Relaxed structures: NbPO5

In NbPO5, one P atom in 4 was replaced by Si or As. All runs used one cell of 28 atoms, in which the atoms and the lattice relaxed.

Si substituting for P in NbPO5 (P4/nmm), 1 in 4, spin-polarized, relaxed in PBEsol (VASP):
{"group": "I-42m", "cell": {"a": 9.173, "c": 8.078}, "sites": [["Nb", "8i", 0.2489, 0.2489, 0.6404], ["O", "8i", 0.0973, 0.0973, 0.1082], ["O", "8i", 0.1033, 0.1033, 0.6131], ["O", "8i", 0.2484, 0.2484, 0.3618], ["O", "16j", 0.0964, 0.4019, 0.1086], ["P", "2a", 0, 0, 0], ["P", "4c", 0, 0.5, 0], ["Si", "2b", 0, 0, 0.5]]}

As substituting for P in NbPO5 (P4/nmm), 1 in 4, relaxed in PBEsol (VASP):
{"group": "I-42m", "cell": {"a": 9.2, "c": 8.113}, "sites": [["As", "2b", 0, 0, 0.5], ["Nb", "8i", 0.2468, 0.2468, 0.1409], ["O", "8i", 0.0968, 0.0968, 0.1072], ["O", "8i", 0.1033, 0.1033, 0.6251], ["O", "8i", 0.2442, 0.2442, 0.36], ["O", "16j", 0.0969, 0.4013, 0.1073], ["P", "2a", 0, 0, 0], ["P", "4c", 0, 0.5, 0]]}
